Crystal record: CdZnSeO (I212121)

CdZnSeO was built from CdZnS2 (P-4m2; itself made from CdS by substitution) by replacing 50% of the S by Se in an ordered pattern, then replacing S by O.

How was it computed?
Structure relaxed by PBE in the program GPAW. Also run on that structure: the hybrid HSE06 (VASP). Relaxed separately: the machine-learned potential MACE-MPA-0.

Computing times, on virtual CPUs of a shared server
Method | k-points | One run
PBE (GPAW) | 6×6×6 | 3.1 min on 6 CPUs
revTPSS (VASP) | 6×6×6 | not given
HSE06 (VASP) | 3×3×3 | not given
MACE-MPA-0 | n/a | under 1 s on 1 CPU
One run is the wall time to compute the 8-atom cell from scratch, at fixed geometry with those k-points, plus any analysis of its bands, orbitals and charges, which differs between methods.

The HSE06 k-mesh misses a band edge, which was reached by a step of 0.08 eV along the PBE bands.

Where are the atoms?
The crystal is orthorhombic (I212121). Its primitive cell in POSCAR format:
CdZnSeO
1.0
-5.4186 2.7372 -2.6269
-5.4186 -2.7372 2.6269
5.4186 2.7372 2.6269
Se O Zn Cd
2 2 2 2
Direct
0.6362 0.6362 0.5
0.8638 0.3638 0
0.1431 0.1431 0.5
0.3569 0.8569 0
0.0721 0 0.0721
0.4279 0.5 0.9279
0.25 0.8204 0.5704
0.75 0.1796 0.4296

Zn has 2 O at 2.00 and 2 Se at 2.52 Å; Cd has 2 O at 2.27 and 2 Se at 2.62 Å.

What does the calculation predict?
Property | Method and value
Band gap (eV) | PBE gives 0.06, HSE06 gives 1.07
Formation energy (eV/atom) | PBE gives −0.864, MACE-MPA-0 gives −0.953
Volume per atom (Å³) | PBE gives 19.48, MACE-MPA-0 gives 19.46
Bulk modulus (GPa) | MACE-MPA-0 gives 72
Shear modulus (GPa) | MACE-MPA-0 gives 21
Debye temperature from elasticity (K) | MACE-MPA-0 gives 236

What is known of its stability?
At 0 K, local-orbital PBEsol in the program SIESTA finds no imaginary vibration at the zone centre.